Relaxed structures: In6AlAs6Sb

One point defect at a time was put into In6AlAs6Sb: As vacancy (site 2 of 6); As-on-In antisite (site 3 of 6); H interstitial. The perfect cell has 42 atoms. Its lattice was held, and the atoms relaxed.

A neutral As vacancy (site 2 of 6) in In6AlAs6Sb (R3m), 42-atom cell, relaxed in r2SCAN:
41
Lattice="0 7.4816 0 6.4793 3.7408 0 0 2.4939 -24.7741" pbc="T T T"
In 2.2 6.213 -22.267
In 6.439 6.213 -22.267
In 4.32 10.024 -22.268
As 4.32 7.513 -21.35
As 2.134 3.728 -21.35
As 0.026 7.468 -21.35
In 2.153 3.739 -18.691
In 0.007 7.48 -18.691
In 4.32 7.49 -18.692
As 4.32 4.989 -17.786
As 2.161 8.731 -17.766
As 6.478 8.731 -17.766
In 4.32 4.982 -15.123
In 2.165 8.732 -15.108
In 6.474 8.732 -15.108
As 2.162 6.234 -14.204
As 6.477 6.234 -14.204
As 4.32 9.978 -14.176
In 2.161 6.233 -11.565
In 6.478 6.233 -11.565
In 4.32 9.976 -11.525
Sb 2.145 3.748 -10.343
Sb 0.015 7.489 -10.343
Sb 4.32 7.466 -10.344
Al 2.159 3.738 -7.627
Al 0 7.479 -7.627
Al 4.32 7.479 -7.628
As 4.32 4.947 -6.932
As 2.193 8.745 -6.933
As 6.446 8.745 -6.933
In 4.32 4.706 -4.183
In 2.41 8.865 -4.186
In 6.229 8.865 -4.186
As 0.004 2.49 -3.583
As 2.156 6.231 -3.583
In 4.32 9.979 -1.342
In 0 2.496 -0.961
In 2.159 6.237 -0.961
As 2.215 3.711 -0.153
As 4.32 7.548 -0.154
As 6.424 11.192 -0.153

A neutral As vacancy (site 2 of 6) in In6AlAs6Sb (R3m), 42-atom cell, relaxed in PBEsol (doubtful: it relaxed to a cell whose proportions differ from the given one's by over 8%):
41
Lattice="0 7.4546 0 6.4559 3.7273 0 0 2.4849 -24.684" pbc="T T T"
In 2.192 6.188 -22.187
In 6.416 6.188 -22.187
In 4.304 9.985 -22.191
As 2.126 3.712 -21.276
As 0.026 7.439 -21.276
As 4.304 7.485 -21.277
In 2.145 3.724 -18.623
In 0.007 7.451 -18.623
In 4.304 7.462 -18.625
As 4.304 4.97 -17.723
As 2.154 8.698 -17.701
As 6.454 8.698 -17.701
In 4.304 4.962 -15.069
In 2.159 8.702 -15.052
In 6.449 8.702 -15.052
As 2.154 6.211 -14.155
As 6.454 6.211 -14.155
As 4.304 9.943 -14.117
In 2.153 6.214 -11.528
In 6.454 6.214 -11.528
In 4.304 9.946 -11.476
Sb 2.132 3.74 -10.29
Sb 4.304 7.439 -10.294
Sb 0.019 7.468 -10.29
Al 2.15 3.734 -7.577
Al 0.002 7.461 -7.577
Al 4.304 7.451 -7.584
As 4.304 4.936 -6.896
As 2.188 8.719 -6.907
As 6.42 8.719 -6.907
In 4.304 4.643 -4.158
In 2.443 8.835 -4.176
In 6.164 8.835 -4.176
As 0.015 2.471 -3.599
As 2.137 6.198 -3.599
In 4.304 9.95 -1.303
In 0.001 2.49 -0.982
In 2.15 6.217 -0.982
As 2.2 3.704 -0.157
As 4.304 7.516 -0.163
As 6.408 11.159 -0.157

A neutral As-on-In antisite (site 3 of 6) in In6AlAs6Sb (R3m), 42-atom cell, spin-polarized, relaxed in r2SCAN:
42
Lattice="0 7.4816 0 6.4793 3.7408 0 0 2.4939 -24.7741" pbc="T T T"
In 0 2.495 -22.15
In 2.16 6.236 -22.15
In 4.32 9.976 -22.167
As 2.164 3.74 -21.292
As 4.32 7.488 -21.291
As 6.475 11.221 -21.292
In 2.17 3.734 -18.652
In 4.32 7.494 -18.652
In 6.469 11.216 -18.652
As 0.016 4.978 -17.785
As 4.32 5.006 -17.786
As 2.144 8.719 -17.785
In 4.32 4.962 -15.149
In 2.183 8.743 -15.148
In 6.456 8.743 -15.148
As 4.32 9.977 -14.289
As 0 2.495 -14.248
As 2.16 6.236 -14.248
In 2.161 6.234 -11.619
In 6.478 6.234 -11.619
As 4.32 9.974 -11.492
Sb 2.217 3.706 -10.378
Sb 4.32 7.548 -10.376
Sb 6.422 11.187 -10.378
Al 2.171 3.733 -7.708
Al 4.32 7.494 -7.708
Al 6.468 11.215 -7.708
As 0.004 4.985 -7.059
As 4.32 4.992 -7.059
As 2.156 8.726 -7.059
In 4.32 4.988 -4.392
In 2.161 8.73 -4.391
In 6.478 8.73 -4.391
As 0 2.494 -3.526
As 2.159 6.235 -3.526
As 4.32 9.978 -3.525
In 0.002 2.491 -0.884
In 2.158 6.232 -0.884
In 4.32 9.976 -0.882
As 2.159 3.74 -0.018
As 0.001 7.481 -0.018
As 4.32 7.479 -0.03

A neutral As-on-In antisite (site 3 of 6) in In6AlAs6Sb (R3m), 42-atom cell, spin-polarized, relaxed in PBEsol (doubtful: it relaxed to a cell whose proportions differ from the given one's by over 8%):
42
Lattice="0 7.4546 0 6.4559 3.7273 0 0 2.4849 -24.684" pbc="T T T"
In 0 2.486 -22.067
In 2.152 6.214 -22.067
In 4.304 9.941 -22.079
As 2.155 3.727 -21.204
As 4.304 7.46 -21.203
As 6.453 11.182 -21.204
In 2.16 3.721 -18.573
In 4.304 7.464 -18.573
In 6.448 11.176 -18.573
As 0.011 4.962 -17.702
As 4.304 4.982 -17.703
As 2.141 8.69 -17.702
In 4.304 4.957 -15.076
In 2.163 8.705 -15.074
In 6.444 8.705 -15.074
As 0 2.486 -14.187
As 2.152 6.213 -14.187
As 4.304 9.941 -14.218
In 2.153 6.211 -11.568
In 6.454 6.211 -11.568
As 4.304 9.938 -11.507
Sb 2.212 3.69 -10.357
Sb 4.304 7.525 -10.354
Sb 6.395 11.145 -10.357
Al 2.171 3.716 -7.689
Al 4.304 7.476 -7.687
Al 6.437 11.171 -7.689
As 0.007 4.965 -7.052
As 4.304 4.977 -7.052
As 2.145 8.693 -7.052
In 4.304 4.971 -4.389
In 2.153 8.699 -4.388
In 6.455 8.699 -4.388
As 0 2.486 -3.519
As 2.152 6.214 -3.519
As 4.304 9.943 -3.517
In 0.001 2.482 -0.885
In 2.15 6.209 -0.885
In 4.304 9.939 -0.882
As 2.151 3.726 -0.016
As 0.001 7.453 -0.016
As 4.304 7.451 -0.025

A neutral H interstitial in In6AlAs6Sb (R3m), 42-atom cell, relaxed in r2SCAN:
43
Lattice="0 7.4816 0 6.4793 3.7408 0 0 2.4939 -24.7741" pbc="T T T"
In 0 2.495 -22.225
In 2.158 6.237 -22.225
In 4.321 9.978 -22.225
As 2.16 3.741 -21.334
As 0 7.483 -21.328
As 4.319 7.482 -21.334
In 2.16 3.738 -18.692
In 0 7.48 -18.683
In 4.32 7.479 -18.692
As 0 4.981 -17.799
As 4.316 4.986 -17.798
As 2.163 8.726 -17.798
In 0 4.978 -15.152
In 4.317 4.979 -15.151
In 2.162 8.72 -15.151
As 0 2.476 -14.264
As 2.153 6.227 -14.26
As 4.326 9.968 -14.26
In 0 2.401 -11.632
In 2.072 6.286 -11.627
In 4.408 10.027 -11.627
Sb 2.161 3.734 -10.526
Sb 4.319 7.475 -10.526
Sb 0 7.479 -10.229
Al 2.161 3.744 -7.832
Al 4.319 7.485 -7.832
As 0 4.889 -7.192
As 4.231 5.042 -7.187
Al 0 7.486 -7.25
As 2.249 8.783 -7.187
H 0 7.483 -5.613
In 0 5.039 -4.521
In 4.356 4.971 -4.519
In 2.124 8.712 -4.519
As 0 2.526 -3.622
As 2.184 6.225 -3.618
As 4.296 9.965 -3.618
In 0 2.5 -0.989
In 2.16 6.239 -0.986
In 4.32 9.98 -0.986
As 2.159 3.744 -0.09
As 0 7.486 -0.091
As 4.32 7.485 -0.09

A neutral H interstitial in In6AlAs6Sb (R3m), 42-atom cell, relaxed in PBEsol (doubtful: it relaxed to a cell whose proportions differ from the given one's by over 8%):
43
Lattice="0 7.4546 0 6.4559 3.7273 0 0 2.4849 -24.684" pbc="T T T"
In 0 2.485 -22.146
In 2.15 6.215 -22.145
In 4.306 9.942 -22.145
As 2.152 3.728 -21.259
As 0 7.456 -21.251
As 4.304 7.456 -21.259
In 2.152 3.727 -18.624
In 0 7.455 -18.612
In 4.304 7.454 -18.624
As 0 4.965 -17.733
As 4.3 4.971 -17.731
As 2.156 8.698 -17.731
In 0 4.962 -15.094
In 4.301 4.965 -15.092
In 2.155 8.692 -15.092
As 0 2.469 -14.209
As 2.143 6.21 -14.205
As 4.313 9.937 -14.205
In 0 2.378 -11.588
In 2.053 6.27 -11.583
In 4.403 9.997 -11.583
Sb 2.153 3.723 -10.493
Sb 4.303 7.45 -10.493
Sb 0 7.454 -10.155
Al 2.153 3.728 -7.81
Al 4.303 7.455 -7.81
As 0 4.876 -7.175
As 4.221 5.018 -7.17
Al 0 7.457 -7.212
As 2.234 8.745 -7.17
H 0 7.454 -5.547
In 4.347 4.946 -4.509
In 0 5.025 -4.513
In 2.109 8.674 -4.509
As 0 2.521 -3.617
As 2.181 6.197 -3.614
As 4.275 9.924 -3.614
In 0 2.488 -0.99
In 2.152 6.214 -0.987
In 4.304 9.942 -0.987
As 2.151 3.729 -0.094
As 0 7.457 -0.096
As 4.304 7.456 -0.094
